Relaxed structures: Re2N

One point defect at a time was put into Re2N: N interstitial; B interstitial. The perfect cell has 24 atoms. Its lattice was held, and the atoms relaxed.

Re2N (P63/mmc), relaxed in PBEsol (VASP):
{"group": "P6_3/mmc", "cell": {"a": 2.831, "c": 9.802}, "sites": [["N", "2d", "1/3", "2/3", 0.75], ["Re", "4f", "1/3", "2/3", 0.1057]]}

A neutral N interstitial in Re2N (P63/mmc), 24-atom cell, relaxed in PBEsol (VASP):
{"group": "P-3m1", "cell": {"a": 5.661, "c": 9.802}, "sites": [["N", "1a", 0, 0, 0], ["N", "2d", "1/3", "2/3", 0.2606], ["N", "6i", 0.1644, 0.3288, 0.7492], ["Re", "2d", "1/3", "2/3", 0.6049], ["Re", "2d", "1/3", "2/3", 0.8856], ["Re", "6i", 0.165, 0.33, 0.3961], ["Re", "6i", 0.1814, 0.3628, 0.1082]]}

A neutral B interstitial in Re2N (P63/mmc), 24-atom cell, relaxed in PBEsol (VASP):
{"group": "P-3m1", "cell": {"a": 5.661, "c": 9.802}, "sites": [["B", "1a", 0, 0, 0], ["N", "2d", "1/3", "2/3", 0.2658], ["N", "6i", 0.1657, 0.3314, 0.7487], ["Re", "2d", "1/3", "2/3", 0.6058], ["Re", "2d", "1/3", "2/3", 0.8887], ["Re", "6i", 0.1647, 0.3294, 0.3963], ["Re", "6i", 0.1812, 0.3623, 0.1077]]}
